Computed properties of In2AlGaS6 (P1)

In2AlGaS6 was built from InGaS3 (Cc; itself made from Ga2S3 by substitution) by replacing 50% of the Ga by Al in an ordered pattern.

Method
The geometry is from r2SCAN (VASP, 450 eV cutoff). Single-point runs followed with the hybrid PBE0@PBE (GPAW). Values from PBEsol (GPAW) follow a separate relaxation.

Computing times, on virtual CPUs of a shared server
Method | k-points | One run
r2SCAN (VASP) | 5×5×4 | not given
r2SCAN (GPAW) | 5×5×4 | 5.2 min on 8 CPUs
PBEsol (GPAW) | 5×5×4 | 5.5 min on 2 CPUs
SCAN (GPAW) | 5×5×4 | 5.1 min on 8 CPUs
PBE0@PBE (GPAW) | 3×3×2 | 1.9 min on 2 CPUs
One run is the wall time to compute the 10-atom cell from scratch, at fixed geometry with those k-points, plus any analysis of its bands, orbitals and charges, which differs between methods.

The formation energy's elemental references include the S8 molecule.

Structure
data_In2AlGaS6
_symmetry_space_group_name_H-M 'P1'
_symmetry_Int_Tables_number 1
_cell_length_a 6.76
_cell_length_b 6.76
_cell_length_c 7.257
_cell_angle_alpha 90.02
_cell_angle_beta 116.81
_cell_angle_gamma 119.9
loop_
_atom_site_label
_atom_site_fract_x
_atom_site_fract_y
_atom_site_fract_z
S1 0.3438 0.5992 0.4997
S2 0.3441 0.7464 0.0041
S3 0.6367 0.2144 0.4682
S4 0.6313 0.416 0.9662
S5 0.994 0.0741 0.0406
S6 0.9868 0.9168 0.5357
Al1 0.5976 0.8674 0.3762
Ga1 0.6012 0.7329 0.8762
In1 0.9091 0.5619 0.3666
In2 0.9113 0.3489 0.8684

Al has 4 S at 2.18 to 2.31 Å; In has 4 S at 2.39 to 2.52 Å; Ga has 4 S at 2.20 to 2.35 Å.

Stability
At 0 K, the machine-learned potential PET-OMAD-S finds no imaginary vibration in a supercell of 80 atoms.

Properties
Method | Band gap (eV) | Formation energy (eV/atom) | Volume per atom (Å³) | Harmonic-mean electron mass (m_e)
r2SCAN | 1.99 | −0.877 | 24.55 | 0.295
PBE0@PBE | 3.27 | n/a | n/a | n/a
PBEsol | 1.39 | −0.707 | 23.76 | 0.238

In r2SCAN the gap is direct; the valence edge is mainly S p; the conduction edge is mainly S s, S p and In s.